Cd2ZnHgSSe3 (Pm)

This crystal was built from Cd2Hg2SSe3 (Pm; itself made from CdSe by substitution) by replacing 50% of the Hg by Zn in an ordered pattern.

Structure relaxed by PBEsol in the program VASP. Also run on that structure: the hybrid HSE06 (VASP). Relaxed separately: the machine-learned potential MACE-MPA-0.

Computing times, on virtual CPUs of a shared server
Method | k-points | One run
PBEsol (VASP) | 4×6×3 | not given
r2SCAN (GPAW) | 4×6×3 | 4.2 min on 4 CPUs
HSE06 (VASP) | 2×3×2 | not given
MACE-MPA-0 | n/a | under 1 s on 1 CPU
One run is the wall time to compute the 8-atom cell from scratch, at fixed geometry with those k-points, plus any analysis of its bands, orbitals and charges, which differs between methods.

Spin-orbit coupling is left out of the properties listed below, though the crystal holds Hg. The formation energy's elemental references include the S8 molecule.

The crystal is monoclinic (Pm). Its primitive cell in POSCAR format:
Cd2ZnHgSSe3
1.0
6.8237 0 0.0042
0 4.1776 0
0.0045 0 7.2834
S Se Cd Zn Hg
1 3 2 1 1
Direct
0.3564 0 0.1716
0.8875 0.5 0.3108
0.8787 0 0.8578
0.3818 0.5 0.6623
0.4986 0.5 0.319
0.4928 0 0.8495
0.0156 0 0.1682
0.9921 0.5 0.6609

Property | Method and value
Band gap (eV) | PBEsol gives 0.19, HSE06 gives 1.27
Formation energy (eV/atom) | PBEsol gives −0.499, MACE-MPA-0 gives −0.546
Volume per atom (Å³) | PBEsol gives 25.95, MACE-MPA-0 gives 27.64
Bulk modulus (GPa) | PBEsol gives 56, MACE-MPA-0 gives 45
Shear modulus (GPa) | PBEsol gives 17, MACE-MPA-0 gives 15

The PBEsol gap is so narrow that the bands may be crossed or inverted.

At 0 K, PBEsol finds no imaginary vibration at the zone centre. Its PBEsol energy of mixing from Cd2Hg2SSe3 and Cd2Zn2SSe3 in the Pm structure is −3 meV/atom.